Orthorhombic Cu3InS6 from first principles

Cu3InS6 was modelled from Cu3InO6 (Cmmm) by replacing O by S.

Structure relaxed by PBEsol in the program VASP. Also run on that structure: the hybrid HSE06 (VASP). Relaxed separately: the machine-learned potential MACE-MPA-0.

Computing times, on virtual CPUs of a shared Intel Xeon server
Method | k-points | One run
PBEsol (VASP) | 5×5×9 | not given
HSE06 (VASP) | 6×6×10 | not given
MACE-MPA-0 | n/a | under 1 s on 1 CPU
PBEsol+DMFT (w2dynamics) | 10×6×6 | 15 min on 8 CPUs
One run is the wall time to compute the 10-atom cell from scratch, at fixed geometry with those k-points, plus any analysis of its bands, orbitals and charges, which differs between methods. HSE06 (VASP) takes its exact exchange from every second k-point along each axis. DMFT's k-points and times are for primitive cells, which can have fewer atoms, and one run covers its bands and all the iterations of its loop.

A machine-learned potential finds that this structure, once disturbed, distorts and gains at least 63 meV per atom. The formation energy's elemental references include the S8 molecule. HSE06 tends to make a metal's bands too wide and its moments too large, so a GGA is often nearer to measurement. The density of states is a broadened average over interpolated bands, and can be 20% or more from the value at the Fermi level itself. The k-mesh alone can make changes of about 3% in the density of states, so its trend here is hardly resolved.

data_Cu3InS6
_symmetry_space_group_name_H-M 'Cmmm'
_symmetry_Int_Tables_number 65
_cell_length_a 8.955
_cell_length_b 10.613
_cell_length_c 3.742
_cell_angle_alpha 90
_cell_angle_beta 90
_cell_angle_gamma 90
loop_
_atom_site_label
_atom_site_fract_x
_atom_site_fract_y
_atom_site_fract_z
S1 0 0.3311 0.5
S2 0.2043 0.1172 0
Cu1 0 0 0
Cu2 0.25 0.25 0.5
In1 0 0.5 0

Property | PBEsol | HSE06 | MACE-MPA-0
Formation energy (eV/atom) | −0.096 | n/a | −0.084
Volume per atom (Å³) | 17.78 | n/a | 18.68
Density of states at E_F (states/eV per atom) | 0.69 | 0.41 | n/a

It has no band gap in PBEsol, and the states at the Fermi level are mainly S p and Cu d. It has none in HSE06 either. BEEF-vdW in the program VASP has no result, as it relaxes the crystal to another structure. r2SCAN in the program VASP has no result, as it relaxes the crystal to another structure. Dynamical mean-field theory (PBEsol+DMFT in w2dynamics; U = 9.4 eV and J = 0.98 eV on Cu d; a static U of 3 eV on S p) describes the paramagnet at 600 K. Such results depend on U and J, and some true Mott insulators stay metals. The paramagnet is a Fermi liquid. It has a mass enhancement of 1.0 and no large unscreened d moment.

At 0 K, MACE-MPA-0 finds almost no stiffness against one strain.